Computed properties of ZrMo2ReS8 (P3m1)

ZrMo2ReS8 was modelled from WMo2ReS8 (P3m1; itself made from MoS2 by substitution) by replacing W by Zr.

The geometry is from PBE+D3(BJ) (GPAW, 550 eV cutoff) under symmetry constraints.

Computing times, on virtual CPUs of a shared server
Method | k-points | One run
PBE+D3(BJ) (GPAW) | 13×13×2 | 10 min on 8 CPUs
One run is the wall time to compute the 12-atom cell from scratch, at fixed geometry with those k-points, plus any analysis of its bands, orbitals and charges, which differs between methods.

A machine-learned potential finds that this structure, once disturbed, distorts and gains at least 12 meV per atom. The density of states is a broadened average over interpolated bands, and can be 20% or more from the value at the Fermi level itself. The orbitals' densities at the program's own Fermi level add up to more than the PBE+D3(BJ) density of states. Two such values in three are over 10% too low, and some by half. The formation energy's elemental references include the S8 molecule. The spins were started parallel, and another order may lie lower.

The crystal is trigonal (P3m1). Its primitive cell in POSCAR format:
ZrMo2ReS8
1.0
-1.6295 2.8224 0
-1.6295 -2.8224 0
0 0 23.7611
S Mo Zr Re
8 2 1 1
Direct
0 0 0.309
0.6667 0.3333 0.1875
0 0 0.4378
0.6667 0.3333 0.0586
0 0 0.8133
0.6667 0.3333 0.698
0 0 0.9374
0.6667 0.3333 0.5586
0 0 0.1229
0.6667 0.3333 0.3734
0 0 0.6278
0.6667 0.3333 0.8757

Property | PBE+D3(BJ)
Formation energy (eV/atom) | −0.929
Spin moment per atom (μB) | 0.04
Volume per atom (Å³) | 18.21
Density of states within 0.4 eV of E_F (states/eV per atom) | 0.28

It has no band gap in PBE+D3(BJ).